Relaxed structures: Ti4CoCu3

Films of Ti4CoCu3 with (100) faces were cut to different thicknesses. Each has the bulk's composition, and bare surfaces. Indices refer to the conventional cell of the ordered crystal (I4mm). On the tetragonal axes of the simpler crystal in which Co and Cu aren't told apart, (100) is of the type {110}. The in-plane lattice was held at the bulk's, and all atoms relaxed.

Ti4CoCu3 (I4mm), relaxed in r2SCAN+rVV10:
{"group": "I4mm", "cell": {"a": 4.301, "c": 11.855}, "sites": [["Co", "2a", 0, 0, 0.6834], ["Cu", "2a", 0, 0, 0.199], ["Cu", "4b", 0, 0.5, 0.3042], ["Ti", "2a", 0, 0, 0.4296], ["Ti", "2a", 0, 0, 0.9251], ["Ti", "4b", 0, 0.5, 0.0772]]}

The (100) surface of Ti4CoCu3 (I4mm), 4.3 Å film, relaxed in r2SCAN:
16
Lattice="11.9031 0 0 0 4.313 0 0 0 15.1436" pbc="T T F"
Cu 9.708 0 6.397
Cu 8.329 2.157 6.407
Ti 6.895 0 6.485
Cu 3.593 0 6.587
Ti 4.927 2.157 6.589
Ti 11.073 2.157 6.632
Ti 0.965 0 6.675
Co 2.123 2.157 6.904
Co 8.074 0 8.24
Ti 5.122 0 8.512
Ti 6.916 2.157 8.468
Ti 10.879 0 8.555
Cu 9.545 2.157 8.557
Cu 2.377 0 8.736
Ti 0.943 2.157 8.659
Cu 3.756 2.157 8.747

The (100) surface of Ti4CoCu3 (I4mm), 4.3 Å film, relaxed in PBEsol:
16
Lattice="11.7998 0 0 0 4.2871 0 0 0 15.1436" pbc="T T F"
Cu 9.629 0 6.396
Cu 8.254 2.144 6.419
Ti 6.823 0 6.477
Cu 3.561 0 6.574
Ti 4.893 2.144 6.585
Ti 10.987 2.144 6.638
Ti 0.942 0 6.675
Co 2.11 2.144 6.91
Co 8.01 0 8.233
Ti 5.087 0 8.506
Ti 6.842 2.144 8.469
Ti 10.793 0 8.559
Cu 9.461 2.144 8.569
Cu 2.354 0 8.725
Ti 0.923 2.144 8.667
Cu 3.729 2.144 8.748

The (100) surface of Ti4CoCu3 (I4mm), 4.3 Å film, relaxed in r2SCAN+rVV10:
16
Lattice="11.8544 0 0 0 4.301 0 0 0 15.1436" pbc="T T F"
Cu 9.67 0 6.396
Cu 8.293 2.151 6.413
Ti 6.861 0 6.481
Cu 3.58 0 6.586
Ti 4.904 2.151 6.584
Ti 11.028 2.151 6.626
Ti 0.961 0 6.668
Co 2.121 2.151 6.906
Co 8.048 0 8.237
Ti 5.101 0 8.517
Ti 6.888 2.151 8.475
Ti 10.832 0 8.56
Cu 9.508 2.151 8.558
Cu 2.365 0 8.731
Ti 0.934 2.151 8.662
Cu 3.742 2.151 8.748

The (100) surface of Ti4CoCu3 (I4mm), 6.4 Å film, relaxed in r2SCAN:
24
Lattice="11.9031 0 0 0 4.313 0 0 0 17.2873" pbc="T T F"
Ti 1.019 0 6.476
Cu 3.634 0 6.518
Ti 4.934 2.157 6.478
Cu 9.642 0 6.568
Cu 8.305 2.157 6.565
Ti 11.064 2.157 6.573
Ti 6.921 0 6.651
Co 2.159 2.157 6.681
Cu 2.341 0 8.644
Ti 5.073 0 8.644
Co 8.03 0 8.644
Ti 11.098 0 8.644
Ti 0.939 2.157 8.644
Cu 3.673 2.157 8.644
Ti 6.741 2.157 8.644
Cu 9.587 2.157 8.644
Ti 6.921 0 10.636
Co 2.159 2.157 10.606
Cu 9.642 0 10.719
Cu 8.305 2.157 10.722
Ti 11.064 2.157 10.714
Ti 1.019 0 10.811
Cu 3.634 0 10.769
Ti 4.934 2.157 10.81

The (100) surface of Ti4CoCu3 (I4mm), 6.4 Å film, relaxed in PBEsol:
24
Lattice="11.7998 0 0 0 4.2871 0 0 0 17.2873" pbc="T T F"
Ti 0.989 0 6.486
Cu 3.601 0 6.532
Ti 4.906 2.144 6.496
Cu 9.567 0 6.571
Cu 8.235 2.144 6.563
Ti 10.983 2.144 6.565
Ti 6.861 0 6.659
Co 2.13 2.144 6.682
Cu 2.304 0 8.644
Ti 5.038 0 8.644
Co 7.971 0 8.644
Ti 10.996 0 8.644
Ti 0.905 2.144 8.644
Cu 3.631 2.144 8.644
Ti 6.693 2.144 8.644
Cu 9.517 2.144 8.644
Ti 6.861 0 10.628
Co 2.13 2.144 10.606
Cu 9.567 0 10.716
Cu 8.235 2.144 10.724
Ti 10.983 2.144 10.722
Ti 0.989 0 10.801
Cu 3.601 0 10.755
Ti 4.906 2.144 10.791

The (100) surface of Ti4CoCu3 (I4mm), 6.4 Å film, relaxed in r2SCAN+rVV10:
24
Lattice="11.8544 0 0 0 4.301 0 0 0 17.2873" pbc="T T F"
Ti 1.014 0 6.474
Cu 3.621 0 6.523
Ti 4.914 2.151 6.473
Ti 6.891 0 6.649
Cu 9.602 0 6.572
Cu 8.269 2.151 6.572
Ti 11.017 2.151 6.568
Co 2.157 2.151 6.687
Cu 2.327 0 8.644
Ti 5.05 0 8.644
Co 8.003 0 8.644
Ti 11.05 0 8.644
Ti 0.93 2.151 8.644
Cu 3.659 2.151 8.644
Ti 6.713 2.151 8.644
Cu 9.551 2.151 8.644
Ti 6.891 0 10.639
Co 2.157 2.151 10.6
Cu 9.602 0 10.715
Cu 8.269 2.151 10.715
Ti 11.017 2.151 10.719
Ti 1.014 0 10.813
Cu 3.621 0 10.765
Ti 4.914 2.151 10.814

The (100) surface of Ti4CoCu3 (I4mm), 8.6 Å film, relaxed in r2SCAN:
32
Lattice="11.9031 0 0 0 4.313 0 0 0 19.4309" pbc="T T F"
Ti 1.065 0 6.475
Cu 3.62 0 6.496
Cu 9.675 0 6.462
Ti 4.839 2.157 6.544
Cu 8.35 2.157 6.538
Ti 6.906 0 6.593
Ti 11.08 2.157 6.557
Co 2.216 2.157 6.8
Co 8.064 0 8.452
Cu 2.331 0 8.65
Ti 5.078 0 8.615
Ti 11.087 0 8.554
Ti 6.794 2.157 8.592
Ti 0.906 2.157 8.704
Cu 9.583 2.157 8.654
Cu 3.631 2.157 8.82
Cu 9.583 0 10.611
Ti 6.858 0 10.727
Ti 0.843 0 10.839
Cu 3.632 0 10.777
Cu 8.283 2.157 10.781
Ti 11.029 2.157 10.816
Ti 5.136 2.157 10.877
Co 2.112 2.157 10.979
Co 8.168 0 12.631
Ti 0.954 2.157 12.838
Cu 2.398 0 12.893
Ti 5.129 0 12.874
Ti 10.79 0 12.887
Cu 9.571 2.157 12.935
Cu 3.723 2.157 12.969
Ti 7.016 2.157 12.956

The (100) surface of Ti4CoCu3 (I4mm), 8.6 Å film, relaxed in PBEsol:
32
Lattice="11.7998 0 0 0 4.2871 0 0 0 19.4309" pbc="T T F"
Ti 1.025 0 6.491
Cu 3.584 0 6.505
Cu 9.602 0 6.479
Ti 6.848 0 6.6
Ti 4.817 2.144 6.563
Cu 8.28 2.144 6.55
Ti 10.999 2.144 6.578
Co 2.174 2.144 6.795
Co 8.002 0 8.461
Cu 2.303 0 8.644
Ti 5.043 0 8.608
Ti 10.99 0 8.572
Ti 6.74 2.144 8.596
Ti 0.89 2.144 8.716
Cu 9.504 2.144 8.673
Cu 3.598 2.144 8.814
Cu 9.498 0 10.617
Ti 6.79 0 10.715
Ti 0.84 0 10.835
Cu 3.604 0 10.757
Cu 8.203 2.144 10.787
Ti 10.942 2.144 10.823
Ti 5.09 2.144 10.859
Co 2.102 2.144 10.97
Co 8.073 0 12.636
Ti 0.948 2.144 12.831
Cu 2.38 0 12.88
Ti 5.099 0 12.853
Ti 10.717 0 12.868
Ti 6.925 2.144 12.94
Cu 9.484 2.144 12.926
Cu 3.702 2.144 12.952

The (100) surface of Ti4CoCu3 (I4mm), 8.6 Å film, relaxed in r2SCAN+rVV10:
32
Lattice="11.8544 0 0 0 4.301 0 0 0 19.4309" pbc="T T F"
Ti 1.057 0 6.472
Cu 3.607 0 6.503
Cu 9.633 0 6.466
Ti 4.823 2.151 6.541
Cu 8.313 2.151 6.549
Ti 6.877 0 6.594
Ti 11.033 2.151 6.556
Co 2.212 2.151 6.804
Co 8.037 0 8.459
Cu 2.32 0 8.648
Ti 5.056 0 8.616
Ti 11.038 0 8.555
Ti 6.767 2.151 8.598
Ti 0.9 2.151 8.706
Cu 9.544 2.151 8.66
Cu 3.617 2.151 8.822
Cu 9.545 0 10.609
Ti 6.828 0 10.725
Ti 0.84 0 10.833
Cu 3.617 0 10.771
Cu 8.247 2.151 10.783
Ti 10.983 2.151 10.815
Ti 5.111 2.151 10.876
Co 2.11 2.151 10.972
Co 8.139 0 12.627
Ti 0.949 2.151 12.837
Cu 2.385 0 12.882
Ti 5.105 0 12.875
Ti 10.751 0 12.89
Cu 9.534 2.151 12.928
Cu 3.706 2.151 12.965
Ti 6.985 2.151 12.959

The (100) surface of Ti4CoCu3 (I4mm), 10.7 Å film, relaxed in r2SCAN:
40
Lattice="11.9031 0 0 0 4.313 0 0 0 21.5745" pbc="T T F"
Ti 1.023 0 6.493
Cu 3.62 0 6.493
Cu 9.672 0 6.474
Ti 4.906 2.157 6.524
Cu 8.355 2.157 6.524
Ti 6.96 0 6.621
Ti 11.062 2.157 6.565
Co 2.149 2.157 6.733
Co 8.088 0 8.539
Cu 2.349 0 8.641
Ti 5.103 0 8.599
Ti 11.034 0 8.598
Ti 6.825 2.157 8.598
Ti 0.905 2.157 8.675
Cu 3.643 2.157 8.693
Cu 9.573 2.157 8.656
Ti 0.893 0 10.787
Cu 3.632 0 10.787
Ti 6.853 0 10.787
Cu 9.563 0 10.787
Co 2.175 2.157 10.787
Ti 5.095 2.157 10.787
Cu 8.28 2.157 10.787
Ti 11.039 2.157 10.787
Cu 2.349 0 12.933
Ti 0.905 2.157 12.899
Cu 3.643 2.157 12.882
Cu 9.573 2.157 12.918
Ti 5.103 0 12.975
Co 8.088 0 13.036
Ti 11.034 0 12.977
Ti 6.825 2.157 12.977
Co 2.149 2.157 14.842
Ti 6.96 0 14.953
Ti 11.062 2.157 15.009
Ti 1.023 0 15.082
Cu 3.62 0 15.081
Cu 9.672 0 15.1
Ti 4.906 2.157 15.05
Cu 8.355 2.157 15.05

The (100) surface of Ti4CoCu3 (I4mm), 10.7 Å film, relaxed in PBEsol:
40
Lattice="11.7998 0 0 0 4.2871 0 0 0 21.5745" pbc="T T F"
Ti 0.992 0 6.514
Cu 3.589 0 6.518
Cu 9.593 0 6.504
Ti 4.88 2.144 6.547
Cu 8.277 2.144 6.535
Ti 6.891 0 6.64
Ti 10.985 2.144 6.58
Co 2.12 2.144 6.738
Cu 2.32 0 8.65
Ti 5.064 0 8.612
Co 8.02 0 8.555
Ti 10.942 0 8.615
Ti 6.765 2.144 8.609
Ti 0.888 2.144 8.687
Cu 3.612 2.144 8.7
Cu 9.495 2.144 8.663
Ti 0.882 0 10.787
Cu 3.604 0 10.787
Ti 6.793 0 10.787
Cu 9.484 0 10.787
Co 2.157 2.144 10.787
Ti 5.056 2.144 10.787
Cu 8.207 2.144 10.787
Ti 10.949 2.144 10.787
Cu 2.32 0 12.925
Ti 0.888 2.144 12.888
Cu 3.612 2.144 12.875
Cu 9.495 2.144 12.911
Ti 5.064 0 12.962
Co 8.02 0 13.019
Ti 10.942 0 12.96
Ti 6.765 2.144 12.966
Co 2.12 2.144 14.836
Ti 6.891 0 14.935
Ti 4.88 2.144 15.028
Cu 8.277 2.144 15.039
Ti 10.985 2.144 14.994
Ti 0.992 0 15.061
Cu 3.589 0 15.056
Cu 9.593 0 15.071

The (100) surface of Ti4CoCu3 (I4mm), 10.7 Å film, relaxed in r2SCAN+rVV10:
40
Lattice="11.8544 0 0 0 4.301 0 0 0 21.5745" pbc="T T F"
Ti 1.017 0 6.492
Cu 3.606 0 6.504
Cu 9.631 0 6.482
Ti 4.887 2.151 6.523
Cu 8.318 2.151 6.536
Ti 6.928 0 6.624
Ti 11.016 2.151 6.566
Co 2.148 2.151 6.742
Co 8.06 0 8.546
Cu 2.337 0 8.645
Ti 5.08 0 8.606
Ti 10.987 0 8.602
Ti 6.797 2.151 8.604
Ti 0.899 2.151 8.68
Cu 3.63 2.151 8.698
Cu 9.534 2.151 8.662
Ti 0.889 0 10.787
Cu 3.616 0 10.787
Ti 6.826 0 10.787
Cu 9.524 0 10.787
Co 2.17 2.151 10.787
Ti 5.073 2.151 10.787
Cu 8.246 2.151 10.787
Ti 10.992 2.151 10.787
Cu 2.337 0 12.93
Ti 0.899 2.151 12.895
Cu 3.63 2.151 12.876
Cu 9.534 2.151 12.912
Ti 5.08 0 12.969
Co 8.06 0 13.028
Ti 10.987 0 12.972
Ti 6.797 2.151 12.971
Co 2.148 2.151 14.833
Ti 6.928 0 14.951
Cu 8.318 2.151 15.039
Ti 11.016 2.151 15.008
Ti 1.017 0 15.083
Cu 3.606 0 15.07
Cu 9.631 0 15.092
Ti 4.887 2.151 15.051
